Relaxed structures: SrCaSi

The amount of As in SrCaSi was varied, by putting it in place of one Si atom in cells of 24 and 12 atoms. In each cell the atoms and the lattice relaxed.

As substituting for Si in SrCaSi (Pnma), 12.5% As, relaxed in PBEsol (VASP):
24
Lattice="-7.9365 4.8762 0.0101 7.9365 4.8762 -0.0101 0.0113 -4.8762 -9.0468" pbc="T T T"
Ca -1.169 -1.2 -8.359
Ca -1.169 3.638 -8.359
Si 1.861 -1.223 -8.105
Si 1.861 3.661 -8.105
Sr -3.799 1.219 -7.424
Sr 4.115 1.219 -7.418
Sr 0.171 1.219 -6.143
Sr 0.192 6.095 -6.114
Si -2.094 -1.228 -5.483
Si -2.094 3.666 -5.483
Ca -5.138 3.653 -5.192
Ca 2.798 3.661 -5.202
Ca -2.763 1.219 -3.87
Ca 5.146 1.219 -3.861
Si 2.094 1.219 -3.554
Si 2.15 6.095 -3.543
Sr -0.134 -1.253 -2.907
Sr -0.134 3.691 -2.907
Sr 3.781 3.643 -1.649
Sr -4.155 3.671 -1.639
Si -1.871 6.095 -0.96
As -1.86 1.219 -0.947
Ca 1.192 1.219 -0.674
Ca 1.156 6.095 -0.663

As substituting for Si in SrCaSi (Pnma), 25% As, spin-polarized, relaxed in PBEsol (VASP):
12
Lattice="0 -4.8592 0 -7.9474 0 0.0235 0.0268 0 -9.0459" pbc="T T T"
Ca -1.153 -1.215 -8.342
Si -6.094 -1.215 -8.089
Sr -3.822 -3.644 -7.429
Sr -7.745 -3.644 -6.07
Si -2.086 -1.215 -5.488
Ca -5.12 -1.215 -5.185
Ca -2.778 -3.644 -3.87
Si -5.797 -3.644 -3.501
Sr -0.102 -1.215 -2.926
Sr -4.177 -1.215 -1.634
As -1.862 -3.644 -0.96
Ca -6.789 -3.644 -0.64
